Relaxed structures: TaNbMoP3

In TaNbMoP3, one Nb atom in 5 was replaced by Zr or Hf. All runs used one cell of 30 atoms, in which the atoms and the lattice relaxed.

TaNbMoP3 (Amm2), relaxed in r2SCAN:
{"group": "Amm2", "cell": {"a": 3.269, "b": 3.289, "c": 17.175}, "sites": [["Mo", "2b", 0.5, 0, 0.334], ["Nb", "2b", 0.5, 0, 0.6692], ["P", "2a", 0, 0, 0.2249], ["P", "2a", 0, 0, 0.5558], ["P", "2a", 0, 0, 0.8856], ["Ta", "2b", 0.5, 0, 0.9972]]}

TaNbMoP3 (Amm2), relaxed in PBEsol:
{"group": "Amm2", "cell": {"a": 3.263, "b": 3.257, "c": 16.992}, "sites": [["Mo", "2a", 0, 0, 0.6663], ["Nb", "2a", 0, 0, 0.3308], ["P", "2b", 0.5, 0, 0.1144], ["P", "2b", 0.5, 0, 0.4438], ["P", "2b", 0.5, 0, 0.7754], ["Ta", "2a", 0, 0, 0.0027]]}

TaNbMoP3 (Amm2), relaxed in r2SCAN+rVV10:
{"group": "Amm2", "cell": {"a": 3.267, "b": 3.28, "c": 17.126}, "sites": [["Mo", "2a", 0, 0, 0.334], ["Nb", "2a", 0, 0, 0.6692], ["P", "2b", 0.5, 0, 0.2249], ["P", "2b", 0.5, 0, 0.5559], ["P", "2b", 0.5, 0, 0.8856], ["Ta", "2a", 0, 0, 0.9972]]}

TaNbMoP3 (Amm2), relaxed in HSE06:
{"group": "Amm2", "cell": {"a": 3.261, "b": 3.262, "c": 17.049}, "sites": [["Mo", "2a", 0, 0, 0.3338], ["Nb", "2a", 0, 0, 0.6695], ["P", "2b", 0.5, 0, 0.225], ["P", "2b", 0.5, 0, 0.5563], ["P", "2b", 0.5, 0, 0.885], ["Ta", "2a", 0, 0, 0.997]]}

Zr substituting for Nb in TaNbMoP3 (Amm2), 1 in 5, relaxed in r2SCAN:
30
Lattice="-3.2816 6.6022 0 -6.5621 -3.3005 0 3.281 1.6503 8.6141" pbc="T T T"
Ta -6.56 0.01 0.059
Ta -3.281 0 0.072
Ta -6.556 3.292 0.055
Ta -3.288 3.31 0.055
Ta -3.284 6.593 0.059
P -4.919 0.006 1.98
P -1.643 -0.005 1.98
P -8.208 3.298 1.963
P -4.922 3.301 1.966
P -1.636 3.305 1.963
Mo 0 1.65 2.847
Mo -6.567 1.661 2.853
Mo -3.278 1.659 2.853
Mo -6.566 4.943 2.853
Mo -3.276 4.942 2.853
P -4.961 -1.675 4.722
P -4.953 1.682 4.719
P -1.601 1.675 4.722
P -4.891 4.921 4.719
P -1.641 4.952 4.73
Zr -3.281 0 5.703
Nb -6.572 3.299 5.697
Nb -3.272 3.304 5.697
Nb 0.006 3.318 5.698
Nb -3.288 6.586 5.698
P -4.922 3.301 7.649
P -1.609 -0.004 7.688
P -1.64 3.298 7.657
P 1.609 3.304 7.688
P -1.642 6.605 7.657

Zr substituting for Nb in TaNbMoP3 (Amm2), 1 in 5, relaxed in PBEsol:
30
Lattice="-3.2756 6.53 0 -6.5503 -3.2646 0 3.2751 1.6323 8.5237" pbc="T T T"
Ta -6.547 0.008 0.056
Ta -3.275 0 0.068
Ta -6.544 3.256 0.052
Ta -3.282 3.274 0.052
Ta -3.279 6.523 0.056
P -8.192 3.262 1.942
P -4.913 3.265 1.945
P -1.634 3.268 1.942
P -4.91 0.005 1.959
P -1.64 -0.005 1.959
Mo -6.556 1.642 2.828
Mo -3.272 1.642 2.829
Mo 0 1.632 2.823
Mo -6.554 4.888 2.829
Mo -3.27 4.889 2.828
P -4.949 -1.655 4.678
P -4.94 1.662 4.675
P -1.601 1.656 4.678
P -4.886 4.868 4.675
P -1.638 4.897 4.685
Zr -3.275 0 5.641
Nb -6.561 3.263 5.636
Nb -3.266 3.267 5.636
Nb 0.007 3.28 5.638
Nb -3.283 6.515 5.638
P -1.609 -0.004 7.6
P -4.913 3.265 7.562
P -1.636 3.261 7.569
P 1.609 3.269 7.6
P -1.64 6.534 7.569

Zr substituting for Nb in TaNbMoP3 (Amm2), 1 in 5, relaxed in HSE06:
30
Lattice="-3.2743 6.553 0 -6.5472 -3.2758 0 3.2736 1.6379 8.5423" pbc="T T T"
Ta -6.545 0.011 0.059
Ta -3.274 0 0.072
Ta -6.541 3.267 0.056
Ta -3.281 3.287 0.056
Ta -3.277 6.543 0.059
P -4.908 0.007 1.974
P -1.64 -0.006 1.974
P -8.19 3.272 1.957
P -4.911 3.277 1.96
P -1.632 3.282 1.957
Mo -6.552 1.649 2.832
Mo -3.27 1.648 2.832
Mo 0 1.638 2.825
Mo -6.552 4.906 2.832
Mo -3.27 4.905 2.832
P -4.95 -1.662 4.681
P -4.941 1.67 4.679
P -1.597 1.663 4.681
P -4.881 4.883 4.679
P -1.637 4.915 4.689
Zr -3.274 0 5.649
Nb -6.558 3.273 5.645
Nb -3.264 3.281 5.645
Nb 0.007 3.295 5.644
Nb -3.282 6.535 5.644
P -1.605 -0.004 7.617
P -4.911 3.277 7.578
P -1.635 3.274 7.585
P 1.605 3.28 7.617
P -1.639 6.556 7.585

Hf substituting for Nb in TaNbMoP3 (Amm2), 1 in 5, relaxed in r2SCAN:
30
Lattice="-3.2791 6.5963 0 -6.5572 -3.2977 0 3.2786 1.6488 8.6051" pbc="T T T"
Ta -6.555 0.009 0.055
Ta -3.279 0 0.067
Ta -6.553 3.292 0.055
Ta -3.284 3.305 0.055
Ta -3.281 6.588 0.055
P -4.917 0.005 1.976
P -1.641 -0.004 1.976
P -8.202 3.295 1.962
P -4.918 3.298 1.965
P -1.635 3.301 1.962
Mo 0 1.649 2.849
Mo -6.561 1.657 2.851
Mo -3.276 1.655 2.851
Mo -6.561 4.942 2.851
Mo -3.276 4.939 2.851
P -4.949 -1.667 4.723
P -4.942 1.673 4.72
P -1.609 1.667 4.723
P -4.894 4.924 4.72
P -1.64 4.947 4.725
Hf -3.279 0 5.698
Nb -6.565 3.296 5.692
Nb -3.271 3.301 5.692
Nb 0.006 3.312 5.691
Nb -3.285 6.582 5.691
P -4.918 3.298 7.642
P -1.64 3.296 7.648
P -1.64 6.599 7.648
P -1.613 -0.003 7.671
P 1.613 3.301 7.671

Hf substituting for Nb in TaNbMoP3 (Amm2), 1 in 5, relaxed in PBEsol:
30
Lattice="-3.2735 6.5252 0 -6.5463 -3.2622 0 3.2732 1.6311 8.5162" pbc="T T T"
Ta -6.544 0.007 0.053
Ta -3.273 0 0.063
Ta -6.542 3.256 0.052
Ta -3.279 3.269 0.052
Ta -3.276 6.518 0.053
P -8.188 3.26 1.942
P -4.91 3.263 1.945
P -1.633 3.265 1.942
P -4.908 0.004 1.956
P -1.638 -0.004 1.956
Mo -6.55 1.639 2.827
Mo -3.27 1.638 2.827
Mo 0 1.631 2.824
Mo -6.55 4.888 2.827
Mo -3.27 4.887 2.827
P -4.939 -1.649 4.678
P -1.607 1.649 4.678
P -4.932 1.655 4.675
P -4.888 4.871 4.675
P -1.637 4.894 4.681
Hf -3.273 0 5.638
Nb -6.554 3.261 5.631
Nb -3.266 3.264 5.631
Nb 0.007 3.276 5.632
Nb -3.28 6.512 5.632
P -1.612 -0.003 7.586
P -4.91 3.263 7.557
P -1.636 3.26 7.562
P 1.612 3.266 7.586
P -1.637 6.528 7.562

Hf substituting for Nb in TaNbMoP3 (Amm2), 1 in 5, relaxed in r2SCAN+rVV10:
30
Lattice="-3.2772 6.5769 0 -6.5532 -3.2879 0 3.2766 1.6439 8.5781" pbc="T T T"
Ta -6.551 0.009 0.054
Ta -3.277 0 0.065
Ta -6.549 3.282 0.054
Ta -3.282 3.295 0.054
Ta -3.279 6.569 0.054
P -4.913 0.004 1.969
P -1.64 -0.004 1.969
P -8.197 3.286 1.956
P -4.915 3.289 1.958
P -1.634 3.292 1.956
Mo 0 1.644 2.84
Mo -6.557 1.652 2.843
Mo -3.274 1.65 2.843
Mo -6.557 4.927 2.843
Mo -3.274 4.925 2.843
P -4.945 -1.662 4.709
P -4.938 1.668 4.706
P -1.608 1.662 4.709
P -4.892 4.91 4.706
P -1.639 4.933 4.711
Hf -3.277 0 5.68
Nb -6.561 3.286 5.674
Nb -3.269 3.291 5.674
Nb 0.006 3.302 5.674
Nb -3.283 6.563 5.674
P -1.613 -0.003 7.646
P -4.915 3.289 7.618
P -1.639 3.286 7.624
P 1.613 3.291 7.646
P -1.639 6.579 7.624

Hf substituting for Nb in TaNbMoP3 (Amm2), 1 in 5, relaxed in HSE06:
30
Lattice="-3.2726 6.5495 0 -6.5438 -3.2741 0 3.2719 1.637 8.5367" pbc="T T T"
Ta -6.541 0.011 0.056
Ta -3.272 0 0.069
Ta -6.539 3.267 0.055
Ta -3.278 3.283 0.055
Ta -3.275 6.539 0.056
P -4.906 0.006 1.972
P -1.638 -0.006 1.972
P -8.186 3.27 1.956
P -4.908 3.275 1.959
P -1.631 3.28 1.956
Mo -6.548 1.647 2.831
Mo -3.268 1.645 2.831
Mo 0 1.637 2.826
Mo -6.549 4.905 2.831
Mo -3.269 4.903 2.831
P -4.943 -1.658 4.682
P -4.935 1.665 4.679
P -1.601 1.659 4.682
P -4.882 4.885 4.679
P -1.636 4.912 4.686
Hf -3.272 0 5.647
Nb -6.553 3.271 5.642
Nb -3.264 3.279 5.642
Nb 0.007 3.292 5.641
Nb -3.28 6.532 5.641
P -1.607 -0.004 7.607
P -4.908 3.275 7.574
P -1.635 3.273 7.58
P 1.607 3.278 7.607
P -1.638 6.551 7.58
